Relaxed structures: Mg3Zn4O7

One point defect at a time was put into Mg3Zn4O7: Mg vacancy (site 1 of 3); Zn vacancy (site 2 of 4); Mg-on-Zn antisite (site 4 of 4). The perfect cell has 42 atoms. Its lattice was held, and the atoms relaxed.

Mg3Zn4O7 (R3m), relaxed in PBE (VASP):
{"group": "R3m", "cell": {"a": 3.269, "c": 55.837}, "sites": [["Mg", "3a", 0, 0, 0.5712], ["Mg", "3a", 0, 0, 0.7138], ["Mg", "3a", 0, 0, 0.9996], ["O", "3a", 0, 0, 0.0354], ["O", "3a", 0, 0, 0.1789], ["O", "3a", 0, 0, 0.3219], ["O", "3a", 0, 0, 0.4643], ["O", "3a", 0, 0, 0.6069], ["O", "3a", 0, 0, 0.7495], ["O", "3a", 0, 0, 0.8935], ["Zn", "3a", 0, 0, 0.1429], ["Zn", "3a", 0, 0, 0.286], ["Zn", "3a", 0, 0, 0.4285], ["Zn", "3a", 0, 0, 0.8577]]}

A neutral Mg vacancy (site 1 of 3) in Mg3Zn4O7 (R3m), 42-atom cell, spin-polarized, relaxed in PBE (VASP):
41
Lattice="-4.904 2.8313 0 4.904 2.8313 0 -1.6347 -0.9438 -18.6123" pbc="T T T"
Mg -3.269 1.888 -18.569
Mg 0 1.888 -18.569
O -3.27 1.887 -16.595
O 0 1.887 -16.595
O 3.269 1.887 -16.326
Mg 0.013 0.007 -15.959
Mg -1.635 2.816 -15.959
Mg 1.621 2.839 -15.959
O 0.016 0.009 -13.942
O -1.635 2.812 -13.942
O 1.617 2.841 -13.942
Zn -1.635 0.926 -13.297
Zn 1.649 0.952 -13.297
Zn -0.015 3.783 -13.297
O -1.635 0.941 -11.288
O 1.636 0.945 -11.288
O -0.003 3.776 -11.288
Zn -3.27 1.887 -10.64
Zn -0.001 1.887 -10.64
Zn 3.268 1.887 -10.631
O -3.269 1.887 -8.64
O 0 1.888 -8.64
O 3.269 1.887 -8.635
Zn 0.001 0.001 -7.969
Zn -1.635 2.83 -7.965
Zn 1.634 2.832 -7.965
O 0.001 0 -5.978
O -1.634 2.831 -5.973
O 1.635 2.832 -5.973
Mg -1.633 0.943 -5.362
Mg 1.634 0.944 -5.362
Mg 0 3.777 -5.362
O -1.622 0.937 -3.381
O 1.623 0.937 -3.381
O 0.001 3.79 -3.381
Zn -3.275 1.892 -2.644
Zn 0.001 1.88 -2.644
Zn 3.277 1.892 -2.643
O -3.047 1.76 -0.755
O 3.048 1.76 -0.755
O 0.001 2.144 -0.755

A neutral Zn vacancy (site 2 of 4) in Mg3Zn4O7 (R3m), 42-atom cell, spin-polarized, relaxed in PBE (VASP):
41
Lattice="-4.904 2.8313 0 4.904 2.8313 0 -1.6347 -0.9438 -18.6123" pbc="T T T"
O -3.27 1.887 -16.637
O 0 1.887 -16.643
O 3.269 1.888 -16.643
Mg -0.001 0 -15.993
Mg -1.634 2.832 -15.996
Mg 1.635 2.83 -15.993
O 0 0 -14
O -1.634 2.832 -14.005
O 1.635 2.831 -14
Zn -1.634 0.945 -13.319
Zn -3.268 3.774 -13.319
Zn -0.001 3.775 -13.319
O -1.635 0.955 -11.322
O -3.259 3.769 -11.322
O -0.01 3.769 -11.322
Zn -3.26 1.893 -10.619
Zn -0.009 1.893 -10.619
Zn -1.635 4.708 -10.619
O -3.481 1.765 -8.698
O 0.212 1.765 -8.699
O 3.269 2.132 -8.699
Zn 0 0 -7.914
Zn 1.635 2.831 -7.914
O 0 0 -5.945
O 1.635 2.831 -5.945
O -1.635 2.831 -5.691
Mg -1.635 0.935 -5.327
Mg 1.627 0.948 -5.327
Mg 0.007 3.779 -5.327
O -1.635 0.924 -3.316
O 1.618 0.953 -3.316
O 0.017 3.785 -3.316
Zn -3.255 1.896 -2.64
Zn -0.015 1.896 -2.64
Zn -1.635 4.702 -2.64
O -3.267 1.889 -0.636
O -0.003 1.889 -0.636
O -1.635 4.716 -0.636
Mg 0 0 -0.03
Mg -1.635 2.831 -0.021
Mg 1.635 2.831 -0.03

A neutral Mg-on-Zn antisite (site 4 of 4) in Mg3Zn4O7 (R3m), 42-atom cell, relaxed in PBE (VASP):
42
Lattice="-4.904 2.8313 0 4.904 2.8313 0 -1.6347 -0.9438 -18.6123" pbc="T T T"
O -3.268 1.887 -16.636
O -0.001 1.887 -16.636
O 3.269 1.889 -16.636
Mg -4.9 2.829 -15.978
Mg -1.635 2.835 -15.978
Mg 1.631 2.829 -15.978
O -0.021 0.013 -13.986
O -1.634 2.807 -13.986
O 1.656 2.844 -13.986
Mg -1.635 0.944 -13.281
Zn 1.635 0.944 -13.32
Zn 0 3.775 -13.32
O -1.635 0.944 -11.303
O 1.634 0.944 -11.307
O 0 3.775 -11.307
Zn -3.268 1.886 -10.63
Zn -0.002 1.886 -10.63
Zn 3.269 1.889 -10.63
O -3.271 1.888 -8.626
O 0.001 1.888 -8.626
O -1.635 4.718 -8.626
Zn -0.001 0 -7.948
Zn -1.635 2.831 -7.948
Zn 1.635 2.832 -7.948
O 0 0 -5.944
O -1.635 2.831 -5.944
O 1.635 2.831 -5.944
Mg -1.635 0.944 -5.329
Mg 1.635 0.944 -5.329
Mg 0 3.775 -5.329
O -1.635 0.944 -3.337
O 1.635 0.944 -3.337
O 0 3.775 -3.337
Zn -3.269 1.888 -2.64
Zn 0 1.888 -2.64
Zn 3.27 1.887 -2.64
O -3.269 1.888 -0.639
O 0 1.888 -0.64
O 3.269 1.887 -0.639
Mg 0 0.001 -0.021
Mg -1.634 2.831 -0.021
Mg 1.634 2.831 -0.021
